Relaxed structures: Ir3RhAl6

One point defect at a time was put into Ir3RhAl6: Al vacancy (site 3 of 6); Rh-on-Al antisite (site 5 of 6); Ir vacancy (site 2 of 3). The perfect cell has 30 atoms. Its lattice was held, and the atoms relaxed.

Ir3RhAl6 (P3m1), relaxed in r2SCAN (VASP):
{"group": "P3m1", "cell": {"a": 4.171, "c": 10.244}, "sites": [["Al", "1a", 0, 0, 0.3219], ["Al", "1a", 0, 0, 0.8223], ["Al", "1b", "1/3", "2/3", 0.0028], ["Al", "1b", "1/3", "2/3", 0.4953], ["Al", "1c", "2/3", "1/3", 0.1792], ["Al", "1c", "2/3", "1/3", 0.6779], ["Ir", "1a", 0, 0, 0.0792], ["Ir", "1c", "2/3", "1/3", 0.4244], ["Ir", "1c", "2/3", "1/3", 0.9185], ["Rh", "1a", 0, 0, 0.5785]]}

Ir3RhAl6 (P3m1), relaxed in PBEsol (VASP):
{"group": "P3m1", "cell": {"a": 4.168, "c": 10.229}, "sites": [["Al", "1a", 0, 0, 0.1783], ["Al", "1a", 0, 0, 0.6782], ["Al", "1b", "1/3", "2/3", 0.5038], ["Al", "1b", "1/3", "2/3", 0.9977], ["Al", "1c", "2/3", "1/3", 0.322], ["Al", "1c", "2/3", "1/3", 0.8206], ["Ir", "1a", 0, 0, 0.9217], ["Ir", "1c", "2/3", "1/3", 0.0803], ["Ir", "1c", "2/3", "1/3", 0.5752], ["Rh", "1a", 0, 0, 0.4223]]}

Ir3RhAl6 (P3m1), relaxed in vdW-DF2 (VASP):
{"group": "P3m1", "cell": {"a": 4.256, "c": 10.609}, "sites": [["Al", "1a", 0, 0, 0.3219], ["Al", "1a", 0, 0, 0.8226], ["Al", "1b", "1/3", "2/3", 0.0042], ["Al", "1b", "1/3", "2/3", 0.4949], ["Al", "1c", "2/3", "1/3", 0.1797], ["Al", "1c", "2/3", "1/3", 0.6767], ["Ir", "1a", 0, 0, 0.0841], ["Ir", "1c", "2/3", "1/3", 0.421], ["Ir", "1c", "2/3", "1/3", 0.9124], ["Rh", "1a", 0, 0, 0.5825]]}

A neutral Al vacancy (site 3 of 6) in Ir3RhAl6 (P3m1), 30-atom cell, relaxed in r2SCAN (VASP):
{"group": "P31m", "cell": {"a": 7.225, "c": 10.244}, "sites": [["Al", "1a", 0, 0, 0.1774], ["Al", "2b", "1/3", "2/3", 0.1794], ["Al", "2b", "1/3", "2/3", 0.6772], ["Al", "3c", 0, 0.3323, 0.0022], ["Al", "3c", 0, 0.337, 0.4951], ["Al", "3c", 0, 0.6669, 0.3222], ["Al", "3c", 0, 0.6693, 0.8227], ["Ir", "1a", 0, 0, 0.4271], ["Ir", "1a", 0, 0, 0.9143], ["Ir", "2b", "1/3", "2/3", 0.4254], ["Ir", "2b", "1/3", "2/3", 0.9174], ["Ir", "3c", 0, 0.666, 0.0786], ["Rh", "3c", 0, 0.6713, 0.5807]]}

A neutral Al vacancy (site 3 of 6) in Ir3RhAl6 (P3m1), 30-atom cell, relaxed in PBEsol (VASP):
{"group": "P31m", "cell": {"a": 7.219, "c": 10.229}, "sites": [["Al", "1a", 0, 0, 0.1784], ["Al", "2b", "1/3", "2/3", 0.1794], ["Al", "2b", "1/3", "2/3", 0.6774], ["Al", "3c", 0, 0.3329, 0.0016], ["Al", "3c", 0, 0.3354, 0.4973], ["Al", "3c", 0, 0.6665, 0.3221], ["Al", "3c", 0, 0.6719, 0.8212], ["Ir", "1a", 0, 0, 0.4278], ["Ir", "1a", 0, 0, 0.9185], ["Ir", "2b", "1/3", "2/3", 0.4255], ["Ir", "2b", "1/3", "2/3", 0.9183], ["Ir", "3c", 0, 0.6656, 0.0777], ["Rh", "3c", 0, 0.669, 0.5789]]}

A neutral Al vacancy (site 3 of 6) in Ir3RhAl6 (P3m1), 30-atom cell, relaxed in vdW-DF2 (VASP):
{"group": "P31m", "cell": {"a": 7.371, "c": 10.609}, "sites": [["Al", "1a", 0, 0, 0.1774], ["Al", "2b", "1/3", "2/3", 0.18], ["Al", "2b", "1/3", "2/3", 0.6767], ["Al", "3c", 0, 0.3322, 0.4982], ["Al", "3c", 0, 0.3331, 0.0017], ["Al", "3c", 0, 0.6659, 0.3219], ["Al", "3c", 0, 0.6734, 0.822], ["Ir", "1a", 0, 0, 0.4197], ["Ir", "1a", 0, 0, 0.9136], ["Ir", "2b", "1/3", "2/3", 0.4217], ["Ir", "2b", "1/3", "2/3", 0.9122], ["Ir", "3c", 0, 0.6652, 0.0828], ["Rh", "3c", 0, 0.6648, 0.5834]]}

A neutral Rh-on-Al antisite (site 5 of 6) in Ir3RhAl6 (P3m1), 30-atom cell, relaxed in r2SCAN (VASP):
{"group": "P31m", "cell": {"a": 7.225, "c": 10.244}, "sites": [["Al", "1a", 0, 0, 0.4965], ["Al", "2b", "1/3", "2/3", 0.0042], ["Al", "2b", "1/3", "2/3", 0.4946], ["Al", "3c", 0, 0.3205, 0.8234], ["Al", "3c", 0, 0.3375, 0.3224], ["Al", "3c", 0, 0.6636, 0.6766], ["Al", "3c", 0, 0.6785, 0.1783], ["Ir", "3c", 0, 0.343, 0.0797], ["Ir", "3c", 0, 0.6574, 0.9163], ["Ir", "3c", 0, 0.6676, 0.4235], ["Rh", "1a", 0, 0, 0.0056], ["Rh", "3c", 0, 0.3334, 0.5799]]}

A neutral Rh-on-Al antisite (site 5 of 6) in Ir3RhAl6 (P3m1), 30-atom cell, relaxed in PBEsol (VASP):
{"group": "P31m", "cell": {"a": 7.219, "c": 10.229}, "sites": [["Al", "1a", 0, 0, 0.4961], ["Al", "2b", "1/3", "2/3", 0.0023], ["Al", "2b", "1/3", "2/3", 0.496], ["Al", "3c", 0, 0.3204, 0.823], ["Al", "3c", 0, 0.3381, 0.3223], ["Al", "3c", 0, 0.6627, 0.677], ["Al", "3c", 0, 0.6799, 0.1783], ["Ir", "3c", 0, 0.3434, 0.0788], ["Ir", "3c", 0, 0.6587, 0.9179], ["Ir", "3c", 0, 0.6674, 0.4239], ["Rh", "1a", 0, 0, 0.0067], ["Rh", "3c", 0, 0.333, 0.579]]}

A neutral Rh-on-Al antisite (site 5 of 6) in Ir3RhAl6 (P3m1), 30-atom cell, relaxed in vdW-DF2 (VASP):
{"group": "P31m", "cell": {"a": 7.371, "c": 10.609}, "sites": [["Al", "1a", 0, 0, 0.4965], ["Al", "2b", "1/3", "2/3", 0.0063], ["Al", "2b", "1/3", "2/3", 0.4934], ["Al", "3c", 0, 0.3165, 0.8242], ["Al", "3c", 0, 0.3379, 0.3227], ["Al", "3c", 0, 0.6645, 0.6749], ["Al", "3c", 0, 0.6804, 0.1787], ["Ir", "3c", 0, 0.3469, 0.0848], ["Ir", "3c", 0, 0.6529, 0.9093], ["Ir", "3c", 0, 0.668, 0.4203], ["Rh", "1a", 0, 0, 0.0082], ["Rh", "3c", 0, 0.334, 0.5837]]}

A neutral Ir vacancy (site 2 of 3) in Ir3RhAl6 (P3m1), 30-atom cell, relaxed in r2SCAN (VASP):
{"group": "P31m", "cell": {"a": 7.225, "c": 10.244}, "sites": [["Al", "1a", 0, 0, 0.1705], ["Al", "1a", 0, 0, 0.6665], ["Al", "2b", "1/3", "2/3", 0.1798], ["Al", "2b", "1/3", "2/3", 0.6761], ["Al", "3c", 0, 0.3289, 0.0108], ["Al", "3c", 0, 0.3348, 0.4935], ["Al", "3c", 0, 0.6373, 0.822], ["Al", "3c", 0, 0.6702, 0.3221], ["Ir", "1a", 0, 0, 0.4175], ["Ir", "2b", "1/3", "2/3", 0.4223], ["Ir", "2b", "1/3", "2/3", 0.922], ["Ir", "3c", 0, 0.6688, 0.0759], ["Rh", "3c", 0, 0.6705, 0.584]]}

A neutral Ir vacancy (site 2 of 3) in Ir3RhAl6 (P3m1), 30-atom cell, relaxed in PBEsol (VASP):
{"group": "P31m", "cell": {"a": 7.219, "c": 10.229}, "sites": [["Al", "1a", 0, 0, 0.1709], ["Al", "1a", 0, 0, 0.6703], ["Al", "2b", "1/3", "2/3", 0.1801], ["Al", "2b", "1/3", "2/3", 0.6765], ["Al", "3c", 0, 0.326, 0.0079], ["Al", "3c", 0, 0.3348, 0.4946], ["Al", "3c", 0, 0.6413, 0.8217], ["Al", "3c", 0, 0.6702, 0.3222], ["Ir", "1a", 0, 0, 0.4193], ["Ir", "2b", "1/3", "2/3", 0.4231], ["Ir", "2b", "1/3", "2/3", 0.9227], ["Ir", "3c", 0, 0.6671, 0.0757], ["Rh", "3c", 0, 0.6702, 0.5827]]}

A neutral Ir vacancy (site 2 of 3) in Ir3RhAl6 (P3m1), 30-atom cell, relaxed in vdW-DF2 (VASP):
{"group": "P31m", "cell": {"a": 7.371, "c": 10.609}, "sites": [["Al", "1a", 0, 0, 0.1727], ["Al", "1a", 0, 0, 0.6648], ["Al", "2b", "1/3", "2/3", 0.1794], ["Al", "2b", "1/3", "2/3", 0.6755], ["Al", "3c", 0, 0.3319, 0.0127], ["Al", "3c", 0, 0.3352, 0.4922], ["Al", "3c", 0, 0.6356, 0.822], ["Al", "3c", 0, 0.6701, 0.3212], ["Ir", "1a", 0, 0, 0.4137], ["Ir", "2b", "1/3", "2/3", 0.4183], ["Ir", "2b", "1/3", "2/3", 0.918], ["Ir", "3c", 0, 0.6718, 0.0786], ["Rh", "3c", 0, 0.6711, 0.5887]]}
